Relaxed structures: Ba2SiO4

In Ba2SiO4, one Si atom in 4 was replaced by B, Ga or Sb. All runs used one cell of 28 atoms, in which the atoms and the lattice relaxed.

B substituting for Si in Ba2SiO4 (Pnma), 1 in 4, spin-polarized, relaxed in r2SCAN:
28
Lattice="0 -5.7806 0 -7.5292 0 -0.008 -0.0108 0 -10.1078" pbc="T T T"
O -5.171 -1.445 -9.382
Ba -4.808 -4.335 -9.314
B -1.844 -4.335 -9.314
O -0.347 -4.335 -9.217
O -2.247 -5.57 -8.606
O -2.247 -3.1 -8.606
Ba -0.059 -1.445 -8.13
Ba -3.819 -1.445 -7.028
O -6.086 -5.675 -6.609
O -6.086 -2.996 -6.609
Ba -1.254 -4.335 -6.094
O -3.869 -4.335 -5.957
Si -5.498 -4.335 -5.881
O -1.454 -1.445 -5.784
O -6.062 -4.335 -4.338
Ba -6.332 -1.445 -4.194
O -3.679 -1.445 -4.23
Si -2.048 -1.445 -4.245
O -1.46 -2.776 -3.507
O -1.46 -0.114 -3.507
Ba -3.687 -4.335 -3.094
Ba -0.003 -4.335 -1.918
O -5.229 -2.792 -1.529
O -5.229 -0.098 -1.529
O -7.411 -1.445 -0.788
Si -5.78 -1.445 -0.8
Ba -2.494 -1.445 -0.817
O -2.366 -4.335 -0.586

B substituting for Si in Ba2SiO4 (Pnma), 1 in 4, spin-polarized, relaxed in PBEsol:
28
Lattice="0 -5.7274 0 -7.4586 0 -0.0103 -0.0139 0 -10.0348" pbc="T T T"
O -5.125 -1.432 -9.294
Ba -4.784 -4.296 -9.248
B -1.799 -4.296 -9.245
O -0.32 -4.296 -9.16
O -2.239 -5.529 -8.543
O -2.239 -3.062 -8.543
Ba -0.071 -1.432 -8.09
Ba -3.792 -1.432 -6.974
O -6.042 -5.641 -6.56
O -6.042 -2.95 -6.56
Ba -1.233 -4.296 -6.054
O -3.811 -4.296 -5.915
Si -5.446 -4.296 -5.833
O -1.437 -1.432 -5.763
O -6.013 -4.296 -4.284
Ba -6.293 -1.432 -4.179
O -3.675 -1.432 -4.203
Si -2.037 -1.432 -4.217
O -1.441 -2.767 -3.479
O -1.441 -0.097 -3.479
Ba -3.65 -4.296 -3.08
Ba -7.457 -4.296 -1.898
O -5.158 -2.786 -1.514
O -5.158 -0.078 -1.514
O -7.359 -1.432 -0.808
Si -5.723 -1.432 -0.797
Ba -2.477 -1.432 -0.809
O -2.352 -4.296 -0.589

Ga substituting for Si in Ba2SiO4 (Pnma), 1 in 4, spin-polarized, relaxed in r2SCAN:
28
Lattice="0 -5.7731 0 -7.5701 0 0.0154 0.0211 0 -10.4019" pbc="T T T"
O -5.213 -1.443 -9.693
O -7.35 -4.33 -9.566
Ba -4.843 -4.33 -9.607
Ga -1.575 -4.33 -9.637
O -2.33 -5.747 -8.72
O -2.33 -2.912 -8.72
Ba 0.012 -1.443 -8.364
Ba -3.886 -1.443 -7.149
O -6.151 -5.679 -6.679
O -6.151 -2.98 -6.679
O -3.912 -4.33 -6.067
Ba -1.246 -4.33 -6.069
Si -5.543 -4.33 -5.989
O -1.5 -1.443 -5.921
O -6.099 -4.33 -4.434
Si -2.057 -1.443 -4.373
Ba -6.36 -1.443 -4.292
O -3.689 -1.443 -4.295
O -1.455 -2.78 -3.653
O -1.455 -0.107 -3.653
Ba -3.727 -4.33 -3.193
Ba -7.506 -4.33 -2.021
O -5.279 -2.77 -1.577
O -5.279 -0.117 -1.577
O -2.396 -4.33 -0.887
Ba -2.584 -1.443 -0.937
O -7.497 -1.443 -0.826
Si -5.859 -1.443 -0.817

Ga substituting for Si in Ba2SiO4 (Pnma), 1 in 4, spin-polarized, relaxed in PBEsol:
28
Lattice="0 -5.7379 0 -7.5017 0 0.0107 0.0146 0 -10.3184" pbc="T T T"
O -5.176 -1.434 -9.593
O -7.275 -4.303 -9.478
Ba -4.798 -4.303 -9.535
Ga -1.577 -4.303 -9.54
O -2.334 -2.841 -8.71
O -2.334 -0.028 -8.71
Ba -0.017 -1.434 -8.299
Ba -3.845 -1.434 -7.119
O -6.103 -5.66 -6.621
O -6.103 -2.947 -6.621
O -3.848 -4.303 -6.022
Ba -1.223 -4.303 -6.004
Si -5.485 -4.303 -5.936
O -1.485 -1.434 -5.911
O -6.041 -4.303 -4.372
Si -2.037 -1.434 -4.351
Ba -6.301 -1.434 -4.271
O -3.674 -1.434 -4.27
O -1.421 -2.783 -3.649
O -1.421 -0.086 -3.649
Ba -3.683 -4.303 -3.161
Ba -7.444 -4.303 -1.998
O -5.231 -2.77 -1.563
O -5.231 -0.099 -1.563
O -2.374 -4.303 -0.901
O -7.459 -1.434 -0.822
Si -5.817 -1.434 -0.807
Ba -2.583 -1.434 -0.822

Sb substituting for Si in Ba2SiO4 (Pnma), 1 in 4, spin-polarized, relaxed in r2SCAN:
28
Lattice="0.1272 -5.9871 -0.0165 -7.5091 0.1635 0.0533 0.0724 -0.0298 -10.4129" pbc="T T T"
O -7.136 -5.124 -9.97
O -5.064 -1.248 -9.721
Ba -4.669 -4.447 -9.588
Sb -1.235 -4.297 -9.477
O -2.401 -2.733 -9.042
O -2.044 -5.632 -8.356
Ba 0.082 -1.369 -8.304
Ba -3.753 -1.422 -7.198
O -6.004 -3.036 -6.841
O -5.817 -5.721 -6.662
Si -5.358 -4.29 -6.008
Ba -1.153 -4.428 -5.909
O -3.737 -4.17 -5.937
O -1.367 -1.539 -5.841
O -6.015 -4.236 -4.485
O -3.661 -1.273 -4.39
Si -2.042 -1.438 -4.343
Ba -6.245 -1.293 -4.309
O -1.425 -0.101 -3.61
O -1.58 -2.78 -3.518
Ba -3.664 -4.479 -3.133
Ba -7.33 -4.286 -2.1
O -5.477 -0.211 -1.774
O -5.004 -2.812 -1.437
Ba -2.462 -1.443 -0.983
Si -5.789 -1.495 -0.794
O -2.283 -4.622 -0.717
O -7.38 -1.886 -0.693

Sb substituting for Si in Ba2SiO4 (Pnma), 1 in 4, spin-polarized, relaxed in PBEsol:
28
Lattice="0.1351 -5.9532 -0.0156 -7.4384 0.174 0.0516 0.0701 -0.0283 -10.3301" pbc="T T T"
O -7.03 -5.109 -9.91
O -4.989 -1.197 -9.639
Ba -4.602 -4.415 -9.508
Sb -1.193 -4.264 -9.408
O -2.374 -2.692 -8.977
O -1.99 -5.585 -8.239
Ba 0.082 -1.354 -8.238
Ba -3.707 -1.411 -7.148
O -5.949 -3.009 -6.836
O -5.742 -5.699 -6.598
Si -5.297 -4.245 -5.965
Ba -1.135 -4.384 -5.859
O -3.672 -4.1 -5.877
O -1.335 -1.567 -5.803
O -5.97 -4.165 -4.442
O -3.651 -1.216 -4.38
Si -2.031 -1.423 -4.309
Ba -6.196 -1.268 -4.296
O -1.397 -0.076 -3.593
O -1.596 -2.759 -3.447
Ba -3.632 -4.469 -3.107
Ba -7.259 -4.246 -2.089
O -5.47 -0.22 -1.807
O -4.945 -2.814 -1.412
Ba -2.441 -1.443 -0.974
Si -5.742 -1.487 -0.782
O -2.274 -4.629 -0.717
O -7.332 -1.911 -0.633
